Hexagonal Ti2MgZnGa2 from first principles

Ti2MgZnGa2 was derived from TiZnGa (P63/mmc) by making a 1 + 1 superlattice of Zn and Mg (0001) planes.

Method
Our DFT code relaxed the cell in r2SCAN, with our DFT code's soft PAW datasets, plane waves to 500 eV, Gaussian smearing of 0.1 eV. A copy was also relaxed with the hybrid HSE06 (our DFT code), PBEsol (our DFT code) and the machine-learned potential PET-MAD-S 1.6.

Computing times, on virtual CPUs of a shared AMD EPYC server
Method | k-points | One run
r2SCAN (our DFT code) | 11×11×7 | 51 s on 1 CPU
r2SCAN (VASP) | 11×11×7 | not given
PBEsol (our DFT code) | 11×11×7 | 31 s on 1 CPU
r2SCAN+D3(BJ)-ATM (our DFT code) | 11×11×7 | 81 s on 2 CPUs
HSEsol (our DFT code) | 10×10×7 | 86 s on 8 CPUs
HSE06 (our DFT code) | 10×10×7 | 66 s on 8 CPUs
PET-MAD-S 1.6 | n/a | under 1 s on 1 CPU
One run is the wall time to compute the 6-atom cell from scratch, at fixed geometry with those k-points, plus any analysis of its bands, orbitals and charges, which differs between methods.

HSE06 tends to make a metal's bands too wide and its moments too large, so a GGA is often nearer to measurement. The density of states is a broadened average over interpolated bands, and can be 20% or more from the value at the Fermi level itself.

Structure
data_Ti2MgZnGa2
_symmetry_space_group_name_H-M 'P-6m2'
_symmetry_Int_Tables_number 187
_cell_length_a 4.33
_cell_length_b 4.33
_cell_length_c 5.912
_cell_angle_alpha 90
_cell_angle_beta 90
_cell_angle_gamma 120
loop_
_atom_site_label
_atom_site_fract_x
_atom_site_fract_y
_atom_site_fract_z
Ti1 0 0 0.2549
Mg1 0.6667 0.3333 0
Zn1 0.3333 0.6667 0.5
Ga1 0.6667 0.3333 0.5
Ga2 0.3333 0.6667 0

Properties
Property | r2SCAN | HSE06 | PBEsol | PET-MAD-S 1.6
Formation energy (eV/atom) | −0.273 | −0.241 | −0.257 | −0.261
Volume per atom (Å³) | 16.00 | 16.05 | 15.74 | 16.10
Bulk modulus (GPa) | 104 | 102 | 105 | 93
Density of states within 0.4 eV of E_F (states/eV per atom) | 0.50 | 0.34 | 0.57 | n/a
Shear modulus (GPa) | 73 | 72 | 72 | 60
Debye temperature from elasticity (K) | 472 | 469 | 468 | 429

It has no band gap in r2SCAN, and the states at the Fermi level are mainly Ti d. It has none in HSEsol or HSE06 either.

Stability
At 0 K, PBEsol finds no imaginary vibration at the zone centre.